Relaxed structures: In2Sb2PAs3

Shear strain was applied to In2Sb2PAs3 between [010] and [001]. The strain is the decrease of the right angle between them, in hundredths of a radian. Indices refer to the conventional cell of the ordered crystal (Pmm2). On the tetragonal axes of the simpler crystal in which P and As aren't told apart, [001] is of the type <100> and [010] is of the type <100>. Only the atoms relaxed in the strained cells.

In2Sb2PAs3 (Pmm2), unstable to distortion according to a learned potential, relaxed in PBEsol (VASP):
{"group": "Pmm2", "cell": {"a": 5.609, "b": 8.04, "c": 4.073}, "sites": [["As", "1a", 0, 0, 0.6452], ["As", "2h", 0.5, 0.2525, 0.1557], ["In", "2g", 0, 0.261, 0.1062], ["P", "1b", 0, 0.5, 0.6301], ["Sb", "1c", 0.5, 0, 0.5954], ["Sb", "1d", 0.5, 0.5, 0.6054]]}

In2Sb2PAs3 (Pmm2), +1.12% shear strain between [010] and [001], relaxed in PBEsol (VASP):
{"group": "Pm", "cell": {"a": 4.074, "b": 5.61, "c": 8.039, "beta": 90.64}, "sites": [["As", "1a", 0.3553, 0, 0.0017], ["As", "1b", 0.8431, 0.5, 0.256], ["As", "1b", 0.8445, 0.5, 0.751], ["In", "1a", 0.8938, 0, 0.2574], ["In", "1a", 0.8957, 0, 0.7356], ["P", "1a", 0.3697, 0, 0.5008], ["Sb", "1b", 0.3941, 0.5, 0.4991], ["Sb", "1b", 0.4039, 0.5, 0.9985]]}

In2Sb2PAs3 (Pmm2), +2.25% shear strain between [010] and [001], relaxed in PBEsol (VASP):
{"group": "Pm", "cell": {"a": 4.074, "b": 5.61, "c": 8.04, "beta": 91.29}, "sites": [["As", "1a", 0.3543, 0, 0.0035], ["As", "1b", 0.8427, 0.5, 0.2595], ["As", "1b", 0.8456, 0.5, 0.7545], ["In", "1a", 0.8934, 0, 0.2541], ["In", "1a", 0.8969, 0, 0.7324], ["P", "1a", 0.3689, 0, 0.5016], ["Sb", "1b", 0.3942, 0.5, 0.4979], ["Sb", "1b", 0.404, 0.5, 0.9966]]}

In2Sb2PAs3 (Pmm2), +3.38% shear strain between [010] and [001], relaxed in PBEsol (VASP):
{"group": "Pm", "cell": {"a": 4.074, "b": 5.61, "c": 8.04, "beta": 91.94}, "sites": [["As", "1a", 0.3555, 0, 0.0054], ["As", "1b", 0.8406, 0.5, 0.2622], ["As", "1b", 0.8449, 0.5, 0.7572], ["In", "1a", 0.8958, 0, 0.2515], ["In", "1a", 0.9009, 0, 0.7299], ["P", "1a", 0.3683, 0, 0.5029], ["Sb", "1b", 0.3921, 0.5, 0.4964], ["Sb", "1b", 0.4018, 0.5, 0.9945]]}
